Relaxed structures: SnMo2S5Se

Biaxial strain was applied to SnMo2S5Se in the (001) plane. Positive strain is tensile. Indices refer to the conventional cell of the ordered crystal (Cm). The atoms and the rest of the lattice relaxed, so that the only stress is the imposed one.

SnMo2S5Se (Cm), relaxed in LDA (VASP):
{"group": "Cm", "cell": {"a": 13.205, "b": 3.287, "c": 8.529, "beta": 108.92}, "sites": [["Mo", "2a", 0.1822, 0.5, 0.3776], ["Mo", "2a", 0.3171, 0, 0.6196], ["S", "2a", 0.1269, 0, 0.5347], ["S", "2a", 0.1968, 0, 0.1714], ["S", "2a", 0.3034, 0.5, 0.8262], ["S", "2a", 0.3709, 0.5, 0.4603], ["S", "2a", 0.4815, 0, 0.2203], ["Se", "2a", 0.0239, 0.5, 0.7773], ["Sn", "2a", 0.4974, 0.5, 0.0126]]}

SnMo2S5Se (Cm), -1% biaxial strain in the (001) plane, relaxed in r2SCAN+rVV10 (our DFT code):
{"group": "Cm", "cell": {"a": 13.625, "b": 3.308, "c": 8.756, "beta": 110.56}, "sites": [["Mo", "2a", 0.1833, 0.5, 0.3782], ["Mo", "2a", 0.3161, 0, 0.6195], ["S", "2a", 0.129, 0, 0.5291], ["S", "2a", 0.1944, 0, 0.1728], ["S", "2a", 0.3059, 0.5, 0.825], ["S", "2a", 0.3689, 0.5, 0.4662], ["S", "2a", 0.482, 0, 0.212], ["Se", "2a", 0.0226, 0.5, 0.7851], ["Sn", "2a", 0.4978, 0.5, 0.0122]]}

SnMo2S5Se (Cm), -1% biaxial strain in the (001) plane, relaxed in rVV10 (our DFT code):
{"group": "Cm", "cell": {"a": 13.514, "b": 3.357, "c": 8.82, "beta": 109.18}, "sites": [["Mo", "2a", 0.1832, 0.5, 0.3777], ["Mo", "2a", 0.3167, 0, 0.6195], ["S", "2a", 0.127, 0, 0.5302], ["S", "2a", 0.1969, 0, 0.173], ["S", "2a", 0.3031, 0.5, 0.8244], ["S", "2a", 0.3711, 0.5, 0.4643], ["S", "2a", 0.4799, 0, 0.2159], ["Se", "2a", 0.0252, 0.5, 0.7814], ["Sn", "2a", 0.497, 0.5, 0.0137]]}

SnMo2S5Se (Cm), -2% biaxial strain in the (001) plane, relaxed in r2SCAN+rVV10 (our DFT code):
{"group": "Cm", "cell": {"a": 13.488, "b": 3.275, "c": 8.81, "beta": 110.5}, "sites": [["Mo", "2a", 0.1831, 0.5, 0.3778], ["Mo", "2a", 0.3165, 0, 0.6196], ["S", "2a", 0.1276, 0, 0.5283], ["S", "2a", 0.1956, 0, 0.1736], ["S", "2a", 0.3047, 0.5, 0.8239], ["S", "2a", 0.3704, 0.5, 0.4667], ["S", "2a", 0.4801, 0, 0.2112], ["Se", "2a", 0.0244, 0.5, 0.7861], ["Sn", "2a", 0.4976, 0.5, 0.0127]]}

SnMo2S5Se (Cm), -2% biaxial strain in the (001) plane, relaxed in rVV10 (our DFT code):
{"group": "Cm", "cell": {"a": 13.377, "b": 3.323, "c": 8.887, "beta": 109.19}, "sites": [["Mo", "2a", 0.1828, 0.5, 0.3804], ["Mo", "2a", 0.317, 0, 0.6225], ["S", "2a", 0.0222, 0.5, 0.7851], ["S", "2a", 0.1274, 0, 0.5351], ["S", "2a", 0.198, 0, 0.1772], ["S", "2a", 0.3019, 0.5, 0.8259], ["S", "2a", 0.3743, 0.5, 0.4708], ["Se", "2a", 0.473, 0, 0.2174], ["Sn", "2a", 0.0034, 0, 0.9857]]}

SnMo2S5Se (Cm), -3% biaxial strain in the (001) plane, relaxed in r2SCAN+rVV10 (our DFT code):
{"group": "Cm", "cell": {"a": 13.351, "b": 3.242, "c": 8.86, "beta": 110.42}, "sites": [["Mo", "2a", 0.1829, 0.5, 0.3776], ["Mo", "2a", 0.3169, 0, 0.6197], ["S", "2a", 0.1264, 0, 0.5279], ["S", "2a", 0.1967, 0, 0.1743], ["S", "2a", 0.3037, 0.5, 0.8227], ["S", "2a", 0.3719, 0.5, 0.467], ["S", "2a", 0.4782, 0, 0.2107], ["Se", "2a", 0.026, 0.5, 0.7869], ["Sn", "2a", 0.4973, 0.5, 0.0133]]}

SnMo2S5Se (Cm), -3% biaxial strain in the (001) plane, relaxed in rVV10 (our DFT code):
{"group": "Cm", "cell": {"a": 13.241, "b": 3.289, "c": 8.957, "beta": 109.21}, "sites": [["Mo", "2a", 0.1822, 0.5, 0.3803], ["Mo", "2a", 0.3172, 0, 0.6228], ["S", "2a", 0.0242, 0.5, 0.7859], ["S", "2a", 0.126, 0, 0.5347], ["S", "2a", 0.1989, 0, 0.1788], ["S", "2a", 0.3009, 0.5, 0.8249], ["S", "2a", 0.3755, 0.5, 0.4715], ["Se", "2a", 0.4711, 0, 0.2164], ["Sn", "2a", 0.0038, 0, 0.9848]]}

SnMo2S5Se (Cm), -3% biaxial strain in the (001) plane, relaxed in LDA (VASP):
{"group": "Cm", "cell": {"a": 12.808, "b": 3.188, "c": 8.704, "beta": 108.72}, "sites": [["Mo", "2a", 0.1818, 0.5, 0.38], ["Mo", "2a", 0.3194, 0, 0.6236], ["S", "2a", 0.0237, 0.5, 0.7811], ["S", "2a", 0.1254, 0, 0.5389], ["S", "2a", 0.1997, 0, 0.177], ["S", "2a", 0.2997, 0.5, 0.8257], ["S", "2a", 0.3769, 0.5, 0.4656], ["Se", "2a", 0.4705, 0, 0.2204], ["Sn", "2a", 0.0029, 0, 0.9877]]}

SnMo2S5Se (Cm), -3% biaxial strain in the (001) plane, other dimensions held, relaxed in r2SCAN+rVV10 (our DFT code):
{"group": "Cm", "cell": {"a": 13.35, "b": 3.242, "c": 8.672, "beta": 110.09}, "sites": [["Mo", "2a", 0.1831, 0.5, 0.3769], ["Mo", "2a", 0.317, 0, 0.6201], ["S", "2a", 0.1271, 0, 0.5311], ["S", "2a", 0.1961, 0, 0.1691], ["S", "2a", 0.3037, 0.5, 0.8275], ["S", "2a", 0.3714, 0.5, 0.4636], ["S", "2a", 0.479, 0, 0.2146], ["Se", "2a", 0.0256, 0.5, 0.784], ["Sn", "2a", 0.497, 0.5, 0.0131]]}

SnMo2S5Se (Cm), -3% biaxial strain in the (001) plane, other dimensions held, relaxed in rVV10 (our DFT code):
{"group": "Cm", "cell": {"a": 13.242, "b": 3.289, "c": 8.727, "beta": 108.64}, "sites": [["Mo", "2a", 0.1826, 0.5, 0.3797], ["Mo", "2a", 0.317, 0, 0.6238], ["S", "2a", 0.023, 0.5, 0.7816], ["S", "2a", 0.1265, 0, 0.5383], ["S", "2a", 0.1989, 0, 0.1725], ["S", "2a", 0.3014, 0.5, 0.831], ["S", "2a", 0.3748, 0.5, 0.4677], ["Se", "2a", 0.472, 0, 0.2197], ["Sn", "2a", 0.0038, 0, 0.9857]]}
